Relaxed structures: Ti2Pt2SiGe

A uniaxial stress strained Ti2Pt2SiGe along [100]. Positive strain is tensile. Indices refer to the conventional cell of the ordered crystal (P-4m2). On the cubic axes of the simpler crystal in which Si and Ge aren't told apart, [100] is of the type <110>. The atoms and the rest of the lattice relaxed, so that the only stress is the imposed one.

Ti2Pt2SiGe (P-4m2), relaxed in AM05 (VASP):
{"group": "P-4m2", "cell": {"a": 4.152, "c": 5.879}, "sites": [["Ge", "1b", 0.5, 0.5, 0], ["Pt", "2g", 0, 0.5, 0.7428], ["Si", "1d", 0, 0, 0.5], ["Ti", "1a", 0, 0, 0], ["Ti", "1c", 0.5, 0.5, 0.5]]}

Ti2Pt2SiGe (P-4m2), -1.2% uniaxial strain along [100], relaxed in PBEsol (our DFT code):
{"group": "Pmm2", "cell": {"a": 4.106, "b": 4.159, "c": 5.926}, "sites": [["Ge", "1d", 0.5, 0.5, 0.0017], ["Pt", "1b", 0, 0.5, 0.743], ["Pt", "1c", 0.5, 0, 0.2571], ["Si", "1a", 0, 0, 0.5014], ["Ti", "1a", 0, 0, 0.9984], ["Ti", "1d", 0.5, 0.5, 0.4984]]}

Ti2Pt2SiGe (P-4m2), -1.2% uniaxial strain along [100], relaxed in r2SCAN (our DFT code):
{"group": "Pmm2", "cell": {"a": 4.125, "b": 4.178, "c": 5.952}, "sites": [["Ge", "1d", 0.5, 0.5, 0.0016], ["Pt", "1b", 0, 0.5, 0.7429], ["Pt", "1c", 0.5, 0, 0.2572], ["Si", "1a", 0, 0, 0.5013], ["Ti", "1a", 0, 0, 0.9985], ["Ti", "1d", 0.5, 0.5, 0.4985]]}

Ti2Pt2SiGe (P-4m2), -1.2% uniaxial strain along [100], relaxed in PBE (CP2K):
{"group": "Pmm2", "cell": {"a": 4.152, "b": 4.207, "c": 5.993}, "sites": [["Ge", "1d", 0.5, 0.5, 0.0017], ["Pt", "1b", 0, 0.5, 0.7423], ["Pt", "1c", 0.5, 0, 0.2578], ["Si", "1a", 0, 0, 0.5014], ["Ti", "1a", 0, 0, 0.9984], ["Ti", "1d", 0.5, 0.5, 0.4984]]}

Ti2Pt2SiGe (P-4m2), -2.4% uniaxial strain along [100], relaxed in PBEsol (our DFT code):
{"group": "Pmm2", "cell": {"a": 4.056, "b": 4.163, "c": 5.97}, "sites": [["Ge", "1d", 0.5, 0.5, 0.0036], ["Pt", "1b", 0, 0.5, 0.743], ["Pt", "1c", 0.5, 0, 0.2571], ["Si", "1a", 0, 0, 0.5031], ["Ti", "1a", 0, 0, 0.9966], ["Ti", "1d", 0.5, 0.5, 0.4966]]}

Ti2Pt2SiGe (P-4m2), -2.4% uniaxial strain along [100], relaxed in r2SCAN (our DFT code):
{"group": "Pmm2", "cell": {"a": 4.075, "b": 4.182, "c": 5.995}, "sites": [["Ge", "1d", 0.5, 0.5, 0.0034], ["Pt", "1b", 0, 0.5, 0.743], ["Pt", "1c", 0.5, 0, 0.2573], ["Si", "1a", 0, 0, 0.5029], ["Ti", "1a", 0, 0, 0.9968], ["Ti", "1d", 0.5, 0.5, 0.4968]]}

Ti2Pt2SiGe (P-4m2), -2.4% uniaxial strain along [100], relaxed in PBE (CP2K):
{"group": "Pmm2", "cell": {"a": 4.102, "b": 4.21, "c": 6.037}, "sites": [["Ge", "1d", 0.5, 0.5, 0.0035], ["Pt", "1b", 0, 0.5, 0.7424], ["Pt", "1c", 0.5, 0, 0.2579], ["Si", "1a", 0, 0, 0.503], ["Ti", "1a", 0, 0, 0.9966], ["Ti", "1d", 0.5, 0.5, 0.4966]]}

Ti2Pt2SiGe (P-4m2), -3.6% uniaxial strain along [100], relaxed in PBEsol (our DFT code):
{"group": "Pmm2", "cell": {"a": 4.006, "b": 4.167, "c": 6.016}, "sites": [["Ge", "1d", 0.5, 0.5, 0.0056], ["Pt", "1b", 0, 0.5, 0.743], ["Pt", "1c", 0.5, 0, 0.2572], ["Si", "1a", 0, 0, 0.505], ["Ti", "1a", 0, 0, 0.9947], ["Ti", "1d", 0.5, 0.5, 0.4946]]}

Ti2Pt2SiGe (P-4m2), -3.6% uniaxial strain along [100], relaxed in AM05 (VASP):
{"group": "Pmm2", "cell": {"a": 4.002, "b": 4.163, "c": 6.011}, "sites": [["Ge", "1d", 0.5, 0.5, 0.0056], ["Pt", "1b", 0, 0.5, 0.7428], ["Pt", "1c", 0.5, 0, 0.2573], ["Si", "1a", 0, 0, 0.505], ["Ti", "1a", 0, 0, 0.9946], ["Ti", "1d", 0.5, 0.5, 0.4946]]}

Ti2Pt2SiGe (P-4m2), -3.6% uniaxial strain along [100], relaxed in r2SCAN (our DFT code):
{"group": "Pmm2", "cell": {"a": 4.025, "b": 4.186, "c": 6.039}, "sites": [["Ge", "1d", 0.5, 0.5, 0.0053], ["Pt", "1b", 0, 0.5, 0.743], ["Pt", "1c", 0.5, 0, 0.2573], ["Si", "1a", 0, 0, 0.5046], ["Ti", "1a", 0, 0, 0.995], ["Ti", "1d", 0.5, 0.5, 0.4949]]}

Ti2Pt2SiGe (P-4m2), -3.6% uniaxial strain along [100], relaxed in PBE (CP2K):
{"group": "Pmm2", "cell": {"a": 4.052, "b": 4.215, "c": 6.082}, "sites": [["Ge", "1d", 0.5, 0.5, 0.0055], ["Pt", "1b", 0, 0.5, 0.7424], ["Pt", "1c", 0.5, 0, 0.2579], ["Si", "1a", 0, 0, 0.5047], ["Ti", "1a", 0, 0, 0.9947], ["Ti", "1d", 0.5, 0.5, 0.4947]]}

Ti2Pt2SiGe (P-4m2), -3.6% uniaxial strain along [100], other dimensions held, relaxed in PBEsol (our DFT code):
{"group": "Pmm2", "cell": {"a": 4.006, "b": 4.156, "c": 5.885}, "sites": [["Ge", "1d", 0.5, 0.5, 0.0052], ["Pt", "1b", 0, 0.5, 0.7432], ["Pt", "1c", 0.5, 0, 0.257], ["Si", "1a", 0, 0, 0.5045], ["Ti", "1a", 0, 0, 0.9951], ["Ti", "1d", 0.5, 0.5, 0.495]]}

Ti2Pt2SiGe (P-4m2), -3.6% uniaxial strain along [100], other dimensions held, relaxed in r2SCAN (our DFT code):
{"group": "Pmm2", "cell": {"a": 4.025, "b": 4.175, "c": 5.912}, "sites": [["Ge", "1d", 0.5, 0.5, 0.0049], ["Pt", "1b", 0, 0.5, 0.7432], ["Pt", "1c", 0.5, 0, 0.2571], ["Si", "1a", 0, 0, 0.5042], ["Ti", "1a", 0, 0, 0.9953], ["Ti", "1d", 0.5, 0.5, 0.4953]]}

Ti2Pt2SiGe (P-4m2), -3.6% uniaxial strain along [100], other dimensions held, relaxed in PBE (CP2K):
{"group": "Pmm2", "cell": {"a": 4.052, "b": 4.203, "c": 5.952}, "sites": [["Ge", "1d", 0.5, 0.5, 0.0051], ["Pt", "1b", 0, 0.5, 0.7426], ["Pt", "1c", 0.5, 0, 0.2577], ["Si", "1a", 0, 0, 0.5043], ["Ti", "1a", 0, 0, 0.9951], ["Ti", "1d", 0.5, 0.5, 0.4952]]}
